Co3Ag3In2Bi2 (Pmm2)

The starting structure is that of Ni3InSb (P-6m2), with Ni replaced by equal parts of Co and Ag and Sb replaced by Bi in one ordered arrangement.

The geometry is from PBEsol (420 eV cutoff) under symmetry constraints. Single-point runs followed with r2SCAN. Values from the machine-learned potential PET-OMat-S follow a separate relaxation.

Computing times, on virtual CPUs of a shared Intel Xeon (Granite Rapids) server
Method | k-points | One run
PBEsol | 7×6×4 | 1.8 min on 8 CPUs
r2SCAN | 7×6×4 | 4.4 min on 4 CPUs
PET-OMat-S | n/a | under 1 s on 1 CPU
One run is the wall time to compute the 10-atom cell from scratch, at fixed geometry with those k-points, plus any analysis of its bands, orbitals and charges, which differs between methods.

A machine-learned potential finds that this structure, once disturbed, distorts and gains at least 76 meV per atom. The density of states is a broadened average over interpolated bands, and can be 20% or more from the value at the Fermi level itself. Bulk Co3Ag3In2Bi2 was computed with parallel spins. At its relaxed geometry under PBEsol, the lower of two antiparallel starts ends within 15 meV per magnetic atom, so the true order is left open.

data_Co3Ag3In2Bi2
_symmetry_space_group_name_H-M 'Pmm2'
_symmetry_Int_Tables_number 25
_cell_length_a 4.429
_cell_length_b 5.317
_cell_length_c 8.077
_cell_angle_alpha 90
_cell_angle_beta 90
_cell_angle_gamma 90
loop_
_atom_site_label
_atom_site_fract_x
_atom_site_fract_y
_atom_site_fract_z
Co1 0 0.2318 0.6586
Co2 0.5 0.5 0.4961
Ag1 0 0.5 0.0172
Ag2 0.5 0.2434 0.1729
In1 0 0 0.9514
In2 0.5 0 0.5349
Bi1 0.5 0.5 0.8001
Bi2 0 0.5 0.3706

At 0 K, PET-OMat-S finds it unstable, with imaginary vibration at the zone centre (down to 30i cm⁻¹). In PBEsol it is unstable against its elements.

Formation energy (eV/atom): PBEsol gives 0.252, PET-OMat-S gives 0.259
Spin moment per atom (μB): PBEsol gives 0.25, r2SCAN gives 0.28
Volume per atom (Å³): PBEsol gives 19.02, PET-OMat-S gives 20.39
Density of states at E_F (states/eV per atom): PBEsol gives 0.53, r2SCAN gives 0.42

It has no band gap in PBEsol, and the states at the Fermi level are mainly Co d.